Relaxed structures: CoNi3

Films of CoNi3 with (11-20) faces were cut to different thicknesses. Each has the bulk's composition, and bare surfaces. The in-plane lattice was held at the bulk's, and all atoms relaxed.

CoNi3 (P-6m2), spin-polarized, relaxed in PBEsol:
{"group": "P-6m2", "cell": {"a": 2.45, "c": 8.001}, "sites": [["Co", "1a", 0, 0, 0], ["Ni", "1b", 0, 0, 0.5], ["Ni", "2h", "1/3", "2/3", 0.2474]]}

The (11-20) surface of CoNi3 (P-6m2), 3.7 Å film, spin-polarized, relaxed in PBEsol:
12
Lattice="8.0009 0 0 0 4.244 0 0 0 15.4529" pbc="T T F"
Ni 1.984 0.74 6.581
Ni 6.017 0.74 6.581
Co 0 2.098 6.607
Ni 4 2.076 6.588
Ni 1.992 2.881 7.726
Ni 6.009 2.881 7.726
Co 0 4.21 7.726
Ni 4 4.185 7.726
Co 0 2.098 8.846
Ni 1.984 0.74 8.872
Ni 6.017 0.74 8.872
Ni 4 2.076 8.865

The (11-20) surface of CoNi3 (P-6m2), 4.9 Å film, spin-polarized, relaxed in PBEsol:
16
Lattice="8.0009 0 0 0 4.244 0 0 0 16.6793" pbc="T T F"
Ni 1.989 0.74 6.589
Ni 6.012 0.74 6.589
Co 0 2.07 6.629
Ni 4 2.098 6.596
Ni 1.988 2.862 7.701
Ni 6.013 2.862 7.701
Co 0 4.221 7.685
Ni 4 4.213 7.711
Ni 1.988 0.74 8.978
Ni 6.013 0.74 8.978
Co 0 2.099 8.994
Ni 4 2.091 8.968
Ni 1.989 2.861 10.09
Ni 6.012 2.861 10.09
Co 0 4.192 10.05
Ni 4 4.22 10.083

The (11-20) surface of CoNi3 (P-6m2), 6.1 Å film, spin-polarized, relaxed in PBEsol:
20
Lattice="8.0009 0 0 0 4.244 0 0 0 17.9058" pbc="T T F"
Ni 1.985 0.729 6.595
Ni 6.016 0.729 6.595
Co 0 2.098 6.61
Ni 4 2.095 6.605
Ni 1.985 2.852 7.698
Ni 6.016 2.852 7.698
Co 0 4.23 7.706
Ni 4 4.217 7.703
Ni 1.986 0.705 8.953
Ni 6.015 0.705 8.953
Co 0 2.131 8.953
Ni 4 2.123 8.953
Ni 1.985 2.852 10.207
Ni 6.016 2.852 10.207
Co 0 4.23 10.2
Ni 4 4.217 10.203
Ni 1.985 0.729 11.311
Ni 6.016 0.729 11.311
Co 0 2.098 11.296
Ni 4 2.095 11.301

The (11-20) surface of CoNi3 (P-6m2), 7.4 Å film, spin-polarized, relaxed in PBEsol:
24
Lattice="8.0009 0 0 0 4.244 0 0 0 19.1322" pbc="T T F"
Ni 1.993 0.737 6.595
Ni 6.008 0.737 6.595
Co 0 2.087 6.62
Ni 4 2.094 6.61
Ni 1.982 2.859 7.713
Ni 6.019 2.859 7.713
Co 0 4.224 7.685
Ni 4 4.209 7.723
Ni 1.984 0.71 8.95
Ni 6.017 0.71 8.95
Co 0 2.124 8.97
Ni 4 2.114 8.953
Co 0 0.002 10.162
Ni 1.984 2.832 10.182
Ni 6.017 2.832 10.182
Ni 4 4.236 10.179
Ni 1.982 0.737 11.419
Ni 6.019 0.737 11.419
Co 0 2.102 11.447
Ni 4 2.087 11.409
Ni 1.993 2.859 12.537
Ni 6.008 2.859 12.537
Co 0 4.209 12.512
Ni 4 4.216 12.522
